Relaxed structures: FePd3

In FePd3, every Fe atom was replaced by Cr, Co or Hf. Each began in the structure of FePd3, and the atoms and the lattice relaxed within its symmetry.

FePd3 (Pm-3m), spin-polarized, relaxed in vdW-DF-cx (SIESTA):
{"group": "Pm-3m", "cell": {"a": 3.833}, "sites": [["Fe", "1a", 0, 0, 0], ["Pd", "3c", 0, 0.5, 0.5]]}

CoPd3 (Pm-3m), spin-polarized, relaxed in r2SCAN+rVV10 (VASP):
{"group": "Pm-3m", "cell": {"a": 3.822}, "sites": [["Co", "1a", 0, 0, 0], ["Pd", "3c", 0, 0.5, 0.5]]}

CoPd3 (Pm-3m), spin-polarized, relaxed in HSEsol (our DFT code):
{"group": "Pm-3m", "cell": {"a": 3.834}, "sites": [["Co", "1a", 0, 0, 0], ["Pd", "3c", 0, 0.5, 0.5]]}

HfPd3 (Pm-3m), relaxed in r2SCAN+rVV10 (VASP):
{"group": "Pm-3m", "cell": {"a": 3.967}, "sites": [["Hf", "1a", 0, 0, 0], ["Pd", "3c", 0, 0.5, 0.5]]}

HfPd3 (Pm-3m), relaxed in HSEsol (our DFT code):
{"group": "Pm-3m", "cell": {"a": 3.945}, "sites": [["Hf", "1a", 0, 0, 0], ["Pd", "3c", 0, 0.5, 0.5]]}

HfPd3 (Pm-3m), relaxed in vdW-DF-cx (SIESTA):
{"group": "Pm-3m", "cell": {"a": 3.963}, "sites": [["Hf", "1a", 0, 0, 0], ["Pd", "3c", 0, 0.5, 0.5]]}
